Relaxed structures: Ga2AlN3

Biaxial strain was applied to Ga2AlN3 in the (0001) plane. Positive strain is tensile. Indices refer to the conventional cell of the ordered crystal (P3m1). On the cubic axes of the simpler crystal in which Al and Ga aren't told apart, (0001) is of the type {111}. The atoms and the rest of the lattice relaxed, so that the only stress is the imposed one.

Ga2AlN3 (P3m1), relaxed in PBEsol (VASP):
{"group": "P3m1", "cell": {"a": 3.152, "c": 7.719}, "sites": [["Al", "1b", "1/3", "2/3", 0.333], ["Ga", "1a", 0, 0, 0.0024], ["Ga", "1c", "2/3", "1/3", 0.6644], ["N", "1a", 0, 0, 0.2561], ["N", "1b", "1/3", "2/3", 0.5777], ["N", "1c", "2/3", "1/3", 0.9164]]}

Ga2AlN3 (P3m1), -1% biaxial strain in the (0001) plane, relaxed in PBEsol (VASP):
{"group": "P3m1", "cell": {"a": 3.12, "c": 7.751}, "sites": [["Al", "1b", "1/3", "2/3", 0.3335], ["Ga", "1a", 0, 0, 0.0032], ["Ga", "1c", "2/3", "1/3", 0.6652], ["N", "1a", 0, 0, 0.2554], ["N", "1b", "1/3", "2/3", 0.5769], ["N", "1c", "2/3", "1/3", 0.9157]]}

Ga2AlN3 (P3m1), +1% biaxial strain in the (0001) plane, relaxed in PBEsol (VASP):
{"group": "P3m1", "cell": {"a": 3.183, "c": 7.687}, "sites": [["Al", "1b", "1/3", "2/3", 0.3324], ["Ga", "1a", 0, 0, 0.0016], ["Ga", "1c", "2/3", "1/3", 0.6637], ["N", "1a", 0, 0, 0.2568], ["N", "1b", "1/3", "2/3", 0.5784], ["N", "1c", "2/3", "1/3", 0.917]]}

Ga2AlN3 (P3m1), +2% biaxial strain in the (0001) plane, relaxed in PBEsol (VASP):
{"group": "P3m1", "cell": {"a": 3.215, "c": 7.656}, "sites": [["Al", "1b", "1/3", "2/3", 0.3319], ["Ga", "1a", 0, 0, 0.0009], ["Ga", "1c", "2/3", "1/3", 0.663], ["N", "1a", 0, 0, 0.2573], ["N", "1b", "1/3", "2/3", 0.5791], ["N", "1c", "2/3", "1/3", 0.9176]]}

Ga2AlN3 (P3m1), +2% biaxial strain in the (0001) plane, other dimensions held, relaxed in PBEsol (VASP):
{"group": "P3m1", "cell": {"a": 3.215, "c": 7.719}, "sites": [["Al", "1b", "1/3", "2/3", 0.3323], ["Ga", "1a", 0, 0, 0.0013], ["Ga", "1c", "2/3", "1/3", 0.6635], ["N", "1a", 0, 0, 0.2569], ["N", "1b", "1/3", "2/3", 0.5787], ["N", "1c", "2/3", "1/3", 0.9173]]}
